Crystal record: WZrS4 (I-4)

WZrS4 was built from WSnS4 (I-4; itself made from SnS2 by substitution) by replacing Sn by Zr.

PBE: plane-wave DFT (VASP), gave the structure
MACE-MPA-0: machine-learned potential, relaxed for itself

Computing times, on virtual CPUs of a shared server
Method | k-points | One run
PBE (VASP) | 9×9×9 | 3 min on 2 CPUs
r2SCAN+rVV10 (VASP) | 9×9×9 | 6.5 min on 8 CPUs
MACE-MPA-0 | n/a | under 1 s on 1 CPU
One run is the wall time to compute the 6-atom cell from scratch, at fixed geometry with those k-points, plus any analysis of its bands, orbitals and charges, which differs between methods.

The formation energy's elemental references include the S8 molecule.

The crystal is tetragonal (I-4). Its primitive cell in extended XYZ format, in Å:
6
Lattice="-2.7828 2.7828 5.2132 2.7828 -2.7828 5.2132 2.7828 2.7828 -5.2132" pbc="T T T"
S 1.397 1.527 6.486
S 1.527 -1.397 3.941
S 1.386 1.256 1.272
S 1.256 4.18 -1.272
Zr 0 2.783 2.607
W 0 0 0

Zr has 4 S at 2.46 Å; W has 4 S at 2.26 Å.

Property | PBE | MACE-MPA-0
Formation energy (eV/atom) | −0.585 | −0.658
Volume per atom (Å³) | 26.91 | 26.64
Bulk modulus (GPa) | n/a | 21

It has no band gap in PBE. Local-orbital PBEsol in the program SIESTA disagrees on the volume per atom, giving 22.59 Å³.

At 0 K, MACE-MPA-0 finds no imaginary vibration in a supercell of 48 atoms.